Relaxed structures: AuCu2SiS4

One point defect at a time was put into AuCu2SiS4: Si vacancy; Si-on-S antisite; Au vacancy. The perfect cell has 32 atoms. Its lattice was held, and the atoms relaxed.

AuCu2SiS4 (I-42m), relaxed in PBEsol:
{"group": "I-42m", "cell": {"a": 5.362, "c": 10.065}, "sites": [["Au", "2a", 0, 0, 0], ["Cu", "4d", 0, 0.5, 0.25], ["S", "8i", 0.2265, 0.2265, 0.6287], ["Si", "2b", 0, 0, 0.5]]}

A neutral Si vacancy in AuCu2SiS4 (I-42m), 32-atom cell, relaxed in r2SCAN:
{"group": "I-4m2", "cell": {"a": 7.668, "c": 20.176}, "sites": [["Au", "4e", 0, 0, 0.2525], ["Au", "4f", 0, 0.5, 0.523], ["Cu", "16j", 0.2399, 0.2532, 0.621], ["S", "8i", 0, 0.2118, 0.5606], ["S", "8i", 0, 0.2293, 0.0616], ["S", "8i", 0, 0.2741, 0.8134], ["S", "8i", 0, 0.2778, 0.3151], ["Si", "2a", 0, 0, 0], ["Si", "2c", 0, 0.5, 0.25], ["Si", "2d", 0, 0.5, 0.75]]}

A neutral Si vacancy in AuCu2SiS4 (I-42m), 32-atom cell, relaxed in PBEsol:
{"group": "I-4m2", "cell": {"a": 7.583, "c": 20.131}, "sites": [["Au", "4e", 0, 0, 0.2518], ["Au", "4f", 0, 0.5, 0.5223], ["Cu", "16j", 0.2392, 0.253, 0.6203], ["S", "8i", 0, 0.2063, 0.5585], ["S", "8i", 0, 0.234, 0.0615], ["S", "8i", 0, 0.2717, 0.8148], ["S", "8i", 0, 0.2744, 0.316], ["Si", "2a", 0, 0, 0], ["Si", "2c", 0, 0.5, 0.25], ["Si", "2d", 0, 0.5, 0.75]]}

A neutral Si-on-S antisite in AuCu2SiS4 (I-42m), 32-atom cell, relaxed in r2SCAN:
32
Lattice="5.4218 -5.4218 0 -5.4218 -5.4218 0 0 5.4218 -10.0881" pbc="T T T"
Si -2.695 2.695 -10.039
S 1.504 -3.959 -8.77
S -1.458 -1.541 -8.828
S 3.959 -1.504 -8.77
S 1.541 1.458 -8.828
Cu 0.01 -2.746 -7.558
Cu -2.597 -0.019 -7.646
Cu 2.746 -0.01 -7.558
Cu 0.019 2.597 -7.646
Si -4.07 -1.352 -6.421
S 1.206 -1.206 -6.362
S -1.207 -4.215 -6.331
S -1.262 1.262 -6.304
Si -0.008 0.008 -5.12
Si -0.013 -5.409 -5.028
Au -2.765 -2.657 -4.938
Au 2.63 -2.63 -4.837
S -4.254 -4.186 -3.783
S -1.235 -1.167 -3.783
S -1.22 -6.598 -3.715
S 1.176 -4.201 -3.715
Cu -0.015 -8.105 -2.494
Cu -2.759 -5.384 -2.525
Cu 2.683 -5.407 -2.494
Cu -0.038 -2.663 -2.525
S -1.517 -3.905 -1.285
S 3.918 -3.918 -1.292
S 1.494 -1.494 -1.3
S 1.515 -6.937 -1.246
Au 0.006 -5.428 -0.072
Au -0.004 0.004 -0.08
Si 2.71 -2.71 -0.027

A neutral Si-on-S antisite in AuCu2SiS4 (I-42m), 32-atom cell, relaxed in PBEsol:
32
Lattice="5.3621 -5.3621 0 -5.3621 -5.3621 0 0 5.3621 -10.0653" pbc="T T T"
Si 2.689 -2.689 -10.03
S -1.425 -1.527 -8.797
S 1.527 1.425 -8.797
S 1.475 -3.928 -8.742
S 3.928 -1.475 -8.742
Cu -2.542 -0.001 -7.646
Cu 0.001 2.542 -7.646
Cu 0.014 -2.72 -7.534
Cu 2.72 -0.014 -7.534
Si -4.003 -1.359 -6.439
S 1.201 -1.201 -6.354
S -1.199 -4.163 -6.32
S -1.269 1.269 -6.286
Si -0.011 0.011 -5.088
Si 0.005 -5.367 -5.011
Au -2.699 -2.663 -4.952
Au 2.607 -2.607 -4.899
S -4.199 -4.115 -3.753
S -1.247 -1.163 -3.753
S -1.23 -6.541 -3.697
S 1.179 -4.133 -3.697
Cu -0.019 -8.005 -2.486
Cu -2.73 -5.318 -2.523
Cu 2.643 -5.343 -2.486
Cu -0.044 -2.632 -2.523
S -1.49 -3.872 -1.3
S 3.898 -3.898 -1.302
S 1.457 -1.457 -1.317
S 1.464 -6.826 -1.247
Au -0.017 -5.345 -0.006
Si 2.679 -2.679 -0.046
Au -0.001 0.001 -0.029

A neutral Au vacancy in AuCu2SiS4 (I-42m), 32-atom cell, relaxed in r2SCAN:
{"group": "I-4m2", "cell": {"a": 7.668, "c": 20.176}, "sites": [["Au", "2b", 0, 0, 0.5], ["Au", "2c", 0, 0.5, 0.25], ["Au", "2d", 0, 0.5, 0.75], ["Cu", "16j", 0.247, 0.2482, 0.1218], ["S", "8i", 0, 0.2236, 0.814], ["S", "8i", 0, 0.2237, 0.3147], ["S", "8i", 0, 0.2638, 0.0596], ["S", "8i", 0, 0.2787, 0.5621], ["Si", "4e", 0, 0, 0.2508], ["Si", "4f", 0, 0.5, 0.0061]]}

A neutral Au vacancy in AuCu2SiS4 (I-42m), 32-atom cell, relaxed in PBEsol:
{"group": "I-4m2", "cell": {"a": 7.583, "c": 20.131}, "sites": [["Au", "2b", 0, 0, 0.5], ["Au", "2c", 0, 0.5, 0.25], ["Au", "2d", 0, 0.5, 0.75], ["Cu", "16j", 0.2463, 0.2488, 0.1219], ["S", "8i", 0, 0.2265, 0.8148], ["S", "8i", 0, 0.2269, 0.3155], ["S", "8i", 0, 0.2591, 0.0593], ["S", "8i", 0, 0.2762, 0.5629], ["Si", "4e", 0, 0, 0.2508], ["Si", "4f", 0, 0.5, 0.0061]]}
